Relaxed structures: Cs2RbCl3

In Cs2RbCl3, every Cl atom was replaced by F, Br or I. Each began in the structure of Cs2RbCl3, and the atoms and the lattice relaxed within its symmetry.

Cs2RbI3 (I4/mmm), relaxed in PBE:
{"group": "I4/mmm", "cell": {"a": 5.481, "c": 23.19}, "sites": [["Cs", "4e", 0, 0, 0.3336], ["I", "2b", 0, 0, 0.5], ["I", "4e", 0, 0, 0.163], ["Rb", "2a", 0, 0, 0]]}

Cs2RbBr3 (I4/mmm), held on the lattice of Cs2RbCl3, relaxed in PBE:
{"group": "I4/mmm", "cell": {"a": 4.93, "c": 20.847}, "sites": [["Br", "2b", 0, 0, 0.5], ["Br", "4e", 0, 0, 0.1619], ["Cs", "4e", 0, 0, 0.3327], ["Rb", "2a", 0, 0, 0]]}
